Relaxed structures: Rb2NiSb2

Films of Rb2NiSb2 with (100) faces were cut to different thicknesses. Each has the bulk's composition, and bare surfaces. Indices refer to the conventional cell of the ordered crystal (Cmcm). The in-plane lattice was held at the bulk's, and all atoms relaxed.

Rb2NiSb2 (Cmcm), relaxed in PBEsol:
{"group": "Cmcm", "cell": {"a": 7.331, "b": 14.272, "c": 6.293}, "sites": [["Ni", "4a", 0, 0, 0], ["Rb", "4c", 0, 0.1996, 0.75], ["Rb", "4c", 0, 0.3929, 0.25], ["Sb", "8g", 0.1912, 0.0954, 0.25]]}

Rb2NiSb2 (Cmcm), relaxed in r2SCAN+rVV10:
{"group": "Cmcm", "cell": {"a": 7.357, "b": 14.239, "c": 6.338}, "sites": [["Ni", "4a", 0, 0, 0], ["Rb", "4c", 0, 0.1995, 0.75], ["Rb", "4c", 0, 0.3907, 0.25], ["Sb", "8g", 0.19, 0.0965, 0.25]]}

The (100) surface of Rb2NiSb2 (Cmcm), 7.3 Å film, relaxed in r2SCAN:
20
Lattice="6.398 0 0 0 14.3622 0 0 0 19.4689" pbc="T T F"
Sb 4.798 5.991 7.084
Sb 1.599 8.371 7.084
Rb 1.599 4.554 7.158
Rb 4.798 9.808 7.158
Rb 4.798 2.105 8.294
Rb 1.599 12.257 8.294
Ni 0 7.181 8.601
Ni 3.199 7.181 8.601
Sb 1.599 1.465 9.594
Sb 4.798 12.897 9.594
Sb 4.798 5.716 9.875
Sb 1.599 8.646 9.875
Ni 0 0 10.868
Ni 3.199 0 10.868
Rb 1.599 5.076 11.175
Rb 4.798 9.286 11.175
Rb 4.798 2.627 12.311
Rb 1.599 11.735 12.311
Sb 1.599 1.19 12.385
Sb 4.798 13.172 12.385

The (100) surface of Rb2NiSb2 (Cmcm), 7.3 Å film, relaxed in PBEsol:
20
Lattice="6.2935 0 0 0 14.2712 0 0 0 19.4689" pbc="T T F"
Sb 4.72 6.018 7.04
Sb 1.573 8.254 7.04
Rb 1.573 4.523 7.265
Rb 4.72 9.749 7.265
Rb 4.72 2.023 8.281
Rb 1.573 12.248 8.281
Ni 0 7.136 8.636
Ni 3.147 7.136 8.636
Sb 1.573 1.529 9.648
Sb 4.72 12.742 9.648
Sb 4.72 5.606 9.821
Sb 1.573 8.665 9.821
Ni 0 0 10.832
Ni 3.147 0 10.832
Rb 1.573 5.112 11.188
Rb 4.72 9.159 11.188
Rb 4.72 2.613 12.204
Rb 1.573 11.658 12.204
Sb 1.573 1.118 12.429
Sb 4.72 13.153 12.429

The (100) surface of Rb2NiSb2 (Cmcm), 7.3 Å film, relaxed in r2SCAN+rVV10:
20
Lattice="6.3378 0 0 0 14.2433 0 0 0 19.4689" pbc="T T F"
Sb 4.753 5.951 7.041
Sb 1.584 8.292 7.041
Rb 1.584 4.483 7.225
Rb 4.753 9.76 7.225
Rb 4.753 2.043 8.27
Rb 1.584 12.2 8.27
Ni 0 7.122 8.581
Ni 3.169 7.122 8.581
Sb 1.584 1.496 9.642
Sb 4.753 12.747 9.642
Sb 4.753 5.625 9.827
Sb 1.584 8.618 9.827
Ni 0 0 10.888
Ni 3.169 0 10.888
Rb 1.584 5.078 11.198
Rb 4.753 9.165 11.198
Rb 4.753 2.639 12.244
Rb 1.584 11.605 12.244
Sb 1.584 1.171 12.428
Sb 4.753 13.073 12.428

The (100) surface of Rb2NiSb2 (Cmcm), 11.0 Å film, relaxed in r2SCAN:
30
Lattice="6.398 0 0 0 14.3622 0 0 0 23.1346" pbc="T T F"
Sb 4.798 6.046 6.533
Sb 1.599 8.316 6.533
Rb 1.599 4.491 7.315
Rb 4.798 9.871 7.315
Ni 0 7.181 8.126
Ni 3.199 7.181 8.126
Rb 4.798 1.888 8.164
Rb 1.599 12.474 8.164
Sb 4.798 5.643 9.324
Sb 1.599 8.719 9.324
Sb 1.599 1.341 10.141
Sb 4.798 13.022 10.141
Ni 0 0 11.567
Ni 3.199 0 11.567
Rb 4.798 2.881 11.567
Rb 1.599 5.688 11.567
Rb 4.798 8.675 11.567
Rb 1.599 11.481 11.567
Sb 1.599 1.341 12.994
Sb 4.798 13.022 12.994
Sb 4.798 5.643 13.81
Sb 1.599 8.719 13.81
Rb 4.798 1.888 14.97
Ni 0 7.181 15.009
Ni 3.199 7.181 15.009
Rb 1.599 12.474 14.97
Rb 1.599 4.491 15.82
Rb 4.798 9.871 15.82
Sb 4.798 6.046 16.601
Sb 1.599 8.316 16.601

The (100) surface of Rb2NiSb2 (Cmcm), 11.0 Å film, relaxed in PBEsol:
30
Lattice="6.2935 0 0 0 14.2712 0 0 0 23.1346" pbc="T T F"
Sb 4.72 6.089 6.613
Sb 1.573 8.182 6.613
Rb 1.573 4.457 7.436
Rb 4.72 9.814 7.436
Rb 4.72 1.825 8.185
Rb 1.573 12.447 8.185
Ni 0 7.136 8.275
Ni 3.147 7.136 8.275
Sb 4.72 5.564 9.405
Sb 1.573 8.708 9.405
Sb 1.573 1.337 10.138
Sb 4.72 12.935 10.138
Ni 0 0 11.567
Ni 3.147 0 11.567
Rb 4.72 2.828 11.567
Rb 1.573 5.652 11.567
Rb 4.72 8.619 11.567
Rb 1.573 11.443 11.567
Sb 1.573 1.337 12.997
Sb 4.72 12.935 12.997
Sb 4.72 5.564 13.73
Sb 1.573 8.708 13.73
Rb 4.72 1.825 14.949
Ni 0 7.136 14.859
Ni 3.147 7.136 14.859
Rb 1.573 12.447 14.949
Rb 1.573 4.457 15.699
Rb 4.72 9.814 15.699
Sb 4.72 6.089 16.521
Sb 1.573 8.182 16.521

The (100) surface of Rb2NiSb2 (Cmcm), 11.0 Å film, relaxed in r2SCAN+rVV10:
30
Lattice="6.3378 0 0 0 14.2433 0 0 0 23.1346" pbc="T T F"
Sb 4.753 6 6.584
Sb 1.584 8.243 6.584
Rb 1.584 4.427 7.388
Rb 4.753 9.816 7.388
Rb 4.753 1.869 8.173
Ni 0 7.122 8.192
Ni 3.169 7.122 8.192
Rb 1.584 12.374 8.173
Sb 4.753 5.574 9.375
Sb 1.584 8.669 9.375
Sb 1.584 1.349 10.142
Sb 4.753 12.895 10.142
Ni 0 0 11.567
Ni 3.169 0 11.567
Rb 4.753 2.831 11.567
Rb 1.584 5.614 11.567
Rb 4.753 8.629 11.567
Rb 1.584 11.413 11.567
Sb 1.584 1.349 12.993
Sb 4.753 12.895 12.993
Sb 4.753 5.574 13.759
Sb 1.584 8.669 13.759
Ni 0 7.122 14.943
Ni 3.169 7.122 14.943
Rb 4.753 1.869 14.961
Rb 1.584 12.374 14.961
Rb 1.584 4.427 15.746
Rb 4.753 9.816 15.746
Sb 4.753 6 16.551
Sb 1.584 8.243 16.551

The (100) surface of Rb2NiSb2 (Cmcm), 14.7 Å film, relaxed in r2SCAN:
40
Lattice="6.398 0 0 0 14.3622 0 0 0 26.8003" pbc="T T F"
Sb 4.798 6.035 6.595
Sb 1.599 8.327 6.595
Rb 1.599 4.515 7.183
Rb 4.798 9.847 7.183
Rb 4.798 1.963 8.229
Ni 0 7.181 8.171
Ni 3.199 7.181 8.171
Rb 1.599 12.399 8.229
Sb 4.798 5.614 9.368
Sb 1.599 8.748 9.368
Sb 1.599 1.476 9.866
Sb 4.798 12.887 9.866
Ni 0 0 11.14
Ni 3.199 0 11.14
Rb 1.599 5.625 11.241
Rb 4.798 8.737 11.241
Rb 4.798 2.88 11.841
Rb 1.599 11.482 11.841
Sb 1.599 1.217 12.666
Sb 4.798 13.145 12.666
Sb 4.798 5.964 14.135
Sb 1.599 8.398 14.135
Rb 1.599 4.301 14.96
Rb 4.798 10.062 14.96
Rb 4.798 1.556 15.56
Rb 1.599 12.806 15.56
Ni 0 7.181 15.66
Ni 3.199 7.181 15.66
Sb 4.798 5.706 16.934
Sb 1.599 8.657 16.934
Sb 1.599 1.567 17.432
Sb 4.798 12.795 17.432
Ni 0 0 18.629
Ni 3.199 0 18.629
Rb 1.599 5.218 18.571
Rb 4.798 9.144 18.571
Rb 4.798 2.666 19.617
Rb 1.599 11.696 19.617
Sb 1.599 1.146 20.205
Sb 4.798 13.216 20.205

The (100) surface of Rb2NiSb2 (Cmcm), 14.7 Å film, relaxed in PBEsol:
40
Lattice="6.2935 0 0 0 14.2712 0 0 0 26.8003" pbc="T T F"
Sb 4.72 6.062 6.613
Sb 1.573 8.209 6.613
Rb 1.573 4.488 7.25
Rb 4.72 9.784 7.25
Rb 4.72 1.888 8.308
Ni 0 7.136 8.259
Ni 3.147 7.136 8.259
Rb 1.573 12.383 8.308
Sb 4.72 5.523 9.378
Sb 1.573 8.749 9.378
Sb 1.573 1.551 9.942
Sb 4.72 12.72 9.942
Ni 0 0 11.101
Ni 3.147 0 11.101
Rb 1.573 5.61 11.195
Rb 4.72 8.661 11.195
Rb 4.72 2.864 11.89
Rb 1.573 11.407 11.89
Sb 1.573 1.11 12.73
Sb 4.72 13.161 12.73
Sb 4.72 6.025 14.071
Sb 1.573 8.246 14.071
Rb 1.573 4.272 14.91
Rb 4.72 10 14.91
Rb 4.72 1.525 15.605
Rb 1.573 12.746 15.605
Ni 0 7.136 15.7
Ni 3.147 7.136 15.7
Sb 4.72 5.585 16.858
Sb 1.573 8.687 16.858
Sb 1.573 1.613 17.422
Sb 4.72 12.658 17.422
Ni 0 0 18.541
Ni 3.147 0 18.541
Rb 1.573 5.248 18.492
Rb 4.72 9.023 18.492
Rb 4.72 2.648 19.55
Rb 1.573 11.623 19.55
Sb 1.573 1.074 20.187
Sb 4.72 13.198 20.187

The (100) surface of Rb2NiSb2 (Cmcm), 14.7 Å film, relaxed in r2SCAN+rVV10:
40
Lattice="6.3378 0 0 0 14.2433 0 0 0 26.8003" pbc="T T F"
Sb 4.753 5.987 6.676
Sb 1.584 8.257 6.676
Rb 1.584 4.454 7.303
Rb 4.753 9.79 7.303
Rb 4.753 1.932 8.275
Ni 0 7.122 8.265
Ni 3.169 7.122 8.265
Rb 1.584 12.312 8.275
Sb 4.753 5.548 9.449
Sb 1.584 8.696 9.449
Sb 1.584 1.485 9.937
Sb 4.753 12.759 9.937
Ni 0 0 11.21
Ni 3.169 0 11.21
Rb 1.584 5.567 11.319
Rb 4.753 8.676 11.319
Rb 4.753 2.85 11.86
Rb 1.584 11.394 11.86
Sb 1.584 1.224 12.734
Sb 4.753 13.019 12.734
Sb 4.753 5.898 14.066
Sb 1.584 8.346 14.066
Rb 1.584 4.272 14.94
Rb 4.753 9.971 14.94
Rb 4.753 1.554 15.481
Rb 1.584 12.689 15.481
Ni 0 7.122 15.59
Ni 3.169 7.122 15.59
Sb 4.753 5.637 16.863
Sb 1.584 8.606 16.863
Sb 1.584 1.574 17.351
Sb 4.753 12.669 17.351
Ni 0 0 18.535
Ni 3.169 0 18.535
Rb 1.584 5.19 18.525
Rb 4.753 9.053 18.525
Rb 4.753 2.668 19.497
Rb 1.584 11.575 19.497
Sb 1.584 1.135 20.124
Sb 4.753 13.108 20.124
